Relaxed structures: CsRb2As

In CsRb2As, every As atom was replaced by P or Bi. Each began in the structure of CsRb2As, and the atoms and the lattice relaxed within its symmetry.

CsRb2As (Fm-3m), relaxed in PBEsol (VASP):
{"group": "Fm-3m", "cell": {"a": 8.461}, "sites": [["As", "4b", 0, 0, 0.5], ["Cs", "4a", 0, 0, 0], ["Rb", "8c", 0.25, 0.25, 0.25]]}

CsRb2As (Fm-3m), relaxed in r2SCAN (VASP):
{"group": "Fm-3m", "cell": {"a": 8.563}, "sites": [["As", "4b", 0, 0, 0.5], ["Cs", "4a", 0, 0, 0], ["Rb", "8c", 0.25, 0.25, 0.25]]}

CsRb2As (Fm-3m), relaxed in PBEsol+D3(BJ) (GPAW):
{"group": "Fm-3m", "cell": {"a": 8.224}, "sites": [["As", "4b", 0, 0, 0.5], ["Cs", "4a", 0, 0, 0], ["Rb", "8c", 0.25, 0.25, 0.25]]}

CsRb2As (Fm-3m), relaxed in SG4 (VASP):
{"group": "Fm-3m", "cell": {"a": 8.497}, "sites": [["As", "4b", 0, 0, 0.5], ["Cs", "4a", 0, 0, 0], ["Rb", "8c", 0.25, 0.25, 0.25]]}

CsRb2As (Fm-3m), relaxed in MS2 (GPAW):
{"group": "Fm-3m", "cell": {"a": 8.573}, "sites": [["As", "4b", 0, 0, 0.5], ["Cs", "4a", 0, 0, 0], ["Rb", "8c", 0.25, 0.25, 0.25]]}

CsRb2As (Fm-3m), relaxed in HSE12s (VASP):
{"group": "Fm-3m", "cell": {"a": 8.584}, "sites": [["As", "4b", 0, 0, 0.5], ["Cs", "4a", 0, 0, 0], ["Rb", "8c", 0.25, 0.25, 0.25]]}

CsRb2P (Fm-3m), unstable to distortion according to a learned potential, relaxed in PBEsol (VASP):
{"group": "Fm-3m", "cell": {"a": 8.303}, "sites": [["Cs", "4a", 0, 0, 0], ["P", "4b", 0, 0, 0.5], ["Rb", "8c", 0.25, 0.25, 0.25]]}

CsRb2P (Fm-3m), unstable to distortion according to a learned potential, relaxed in r2SCAN (VASP):
{"group": "Fm-3m", "cell": {"a": 8.417}, "sites": [["Cs", "4a", 0, 0, 0], ["P", "4b", 0, 0, 0.5], ["Rb", "8c", 0.25, 0.25, 0.25]]}

CsRb2P (Fm-3m), unstable to distortion according to a learned potential, relaxed in PBEsol+D3(BJ) (GPAW):
{"group": "Fm-3m", "cell": {"a": 8.087}, "sites": [["Cs", "4a", 0, 0, 0], ["P", "4b", 0, 0, 0.5], ["Rb", "8c", 0.25, 0.25, 0.25]]}

CsRb2P (Fm-3m), unstable to distortion according to a learned potential, relaxed in SG4 (VASP):
{"group": "Fm-3m", "cell": {"a": 8.331}, "sites": [["Cs", "4a", 0, 0, 0], ["P", "4b", 0, 0, 0.5], ["Rb", "8c", 0.25, 0.25, 0.25]]}

CsRb2P (Fm-3m), unstable to distortion according to a learned potential, relaxed in MS2 (GPAW):
{"group": "Fm-3m", "cell": {"a": 8.41}, "sites": [["Cs", "4a", 0, 0, 0], ["P", "4b", 0, 0, 0.5], ["Rb", "8c", 0.25, 0.25, 0.25]]}

CsRb2P (Fm-3m), unstable to distortion according to a learned potential, relaxed in HSE12s (VASP):
{"group": "Fm-3m", "cell": {"a": 8.42}, "sites": [["Cs", "4a", 0, 0, 0], ["P", "4b", 0, 0, 0.5], ["Rb", "8c", 0.25, 0.25, 0.25]]}

CsRb2Bi (Fm-3m), relaxed in HSE06 (VASP):
{"group": "Fm-3m", "cell": {"a": 9.129}, "sites": [["Bi", "4b", 0, 0, 0.5], ["Cs", "4a", 0, 0, 0], ["Rb", "8c", 0.25, 0.25, 0.25]]}

CsRb2Bi (Fm-3m), relaxed in PBEsol (VASP):
{"group": "Fm-3m", "cell": {"a": 8.959}, "sites": [["Bi", "4b", 0, 0, 0.5], ["Cs", "4a", 0, 0, 0], ["Rb", "8c", 0.25, 0.25, 0.25]]}

CsRb2Bi (Fm-3m), relaxed in r2SCAN (VASP):
{"group": "Fm-3m", "cell": {"a": 9.076}, "sites": [["Bi", "4b", 0, 0, 0.5], ["Cs", "4a", 0, 0, 0], ["Rb", "8c", 0.25, 0.25, 0.25]]}

CsRb2Bi (Fm-3m), relaxed in PBEsol+D3(BJ) (GPAW):
{"group": "Fm-3m", "cell": {"a": 8.683}, "sites": [["Bi", "4b", 0, 0, 0.5], ["Cs", "4a", 0, 0, 0], ["Rb", "8c", 0.25, 0.25, 0.25]]}

CsRb2Bi (Fm-3m), relaxed in SG4 (VASP):
{"group": "Fm-3m", "cell": {"a": 9.013}, "sites": [["Bi", "4b", 0, 0, 0.5], ["Cs", "4a", 0, 0, 0], ["Rb", "8c", 0.25, 0.25, 0.25]]}

CsRb2Bi (Fm-3m), relaxed in MS2 (GPAW):
{"group": "Fm-3m", "cell": {"a": 9.096}, "sites": [["Bi", "4b", 0, 0, 0.5], ["Cs", "4a", 0, 0, 0], ["Rb", "8c", 0.25, 0.25, 0.25]]}

CsRb2Bi (Fm-3m), relaxed in HSE12s (VASP):
{"group": "Fm-3m", "cell": {"a": 9.116}, "sites": [["Bi", "4b", 0, 0, 0.5], ["Cs", "4a", 0, 0, 0], ["Rb", "8c", 0.25, 0.25, 0.25]]}

CsRb2P (Fm-3m), held on the lattice of CsRb2As, relaxed in HSE06 (VASP):
{"group": "Fm-3m", "cell": {"a": 8.612}, "sites": [["Cs", "4a", 0, 0, 0], ["P", "4b", 0, 0, 0.5], ["Rb", "8c", 0.25, 0.25, 0.25]]}

CsRb2P (Fm-3m), held on the lattice of CsRb2As, relaxed in PBEsol (VASP):
{"group": "Fm-3m", "cell": {"a": 8.461}, "sites": [["Cs", "4a", 0, 0, 0], ["P", "4b", 0, 0, 0.5], ["Rb", "8c", 0.25, 0.25, 0.25]]}

CsRb2P (Fm-3m), held on the lattice of CsRb2As, relaxed in r2SCAN (VASP):
{"group": "Fm-3m", "cell": {"a": 8.563}, "sites": [["Cs", "4a", 0, 0, 0], ["P", "4b", 0, 0, 0.5], ["Rb", "8c", 0.25, 0.25, 0.25]]}

CsRb2P (Fm-3m), held on the lattice of CsRb2As, relaxed in PBEsol+D3(BJ) (GPAW):
{"group": "Fm-3m", "cell": {"a": 8.224}, "sites": [["Cs", "4a", 0, 0, 0], ["P", "4b", 0, 0, 0.5], ["Rb", "8c", 0.25, 0.25, 0.25]]}

CsRb2P (Fm-3m), held on the lattice of CsRb2As, relaxed in SG4 (VASP):
{"group": "Fm-3m", "cell": {"a": 8.497}, "sites": [["Cs", "4a", 0, 0, 0], ["P", "4b", 0, 0, 0.5], ["Rb", "8c", 0.25, 0.25, 0.25]]}

CsRb2P (Fm-3m), held on the lattice of CsRb2As, relaxed in MS2 (GPAW):
{"group": "Fm-3m", "cell": {"a": 8.572}, "sites": [["Cs", "4a", 0, 0, 0], ["P", "4b", 0, 0, 0.5], ["Rb", "8c", 0.25, 0.25, 0.25]]}

CsRb2P (Fm-3m), held on the lattice of CsRb2As, relaxed in HSE12s (VASP):
{"group": "Fm-3m", "cell": {"a": 8.584}, "sites": [["Cs", "4a", 0, 0, 0], ["P", "4b", 0, 0, 0.5], ["Rb", "8c", 0.25, 0.25, 0.25]]}
